Relaxed structures: W2Se3Te

Biaxial strain was applied to a sheet of W2Se3Te in its plane. Positive strain is tensile. Only the atoms relaxed in the strained cells.

A sheet of W2Se3Te, -2% biaxial strain in its plane, relaxed in PBE (GPAW):
6
Lattice="3.3076 0 0 0 5.7171 0 0 0 16.5764" pbc="T T F"
Te 2.481 0.57 6.472
Se 0.827 3.427 6.708
W 2.481 2.492 8.392
W 0.827 5.315 8.396
Se 2.481 0.572 10.057
Se 0.827 3.421 10.091

A sheet of W2Se3Te, -1% biaxial strain in its plane, relaxed in PBE (GPAW):
6
Lattice="3.3414 0 0 0 5.7755 0 0 0 16.5764" pbc="T T F"
Te 2.506 0.576 6.488
Se 0.835 3.461 6.72
W 2.506 2.52 8.392
W 0.835 5.366 8.395
Se 2.506 0.579 10.041
Se 0.835 3.455 10.08

A sheet of W2Se3Te, +1% biaxial strain in its plane, relaxed in PBE (GPAW):
6
Lattice="3.4089 0 0 0 5.8921 0 0 0 16.5764" pbc="T T F"
Te 2.557 0.588 6.518
Se 0.852 3.531 6.742
W 2.557 2.577 8.392
W 0.852 5.469 8.394
Se 2.557 0.591 10.012
Se 0.852 3.524 10.058

A sheet of W2Se3Te, +2% biaxial strain in its plane, relaxed in PBE (GPAW):
6
Lattice="3.4426 0 0 0 5.9505 0 0 0 16.5764" pbc="T T F"
Te 2.582 0.594 6.532
Se 0.861 3.565 6.752
W 2.582 2.605 8.391
W 0.861 5.52 8.394
Se 2.582 0.598 9.998
Se 0.861 3.559 10.048
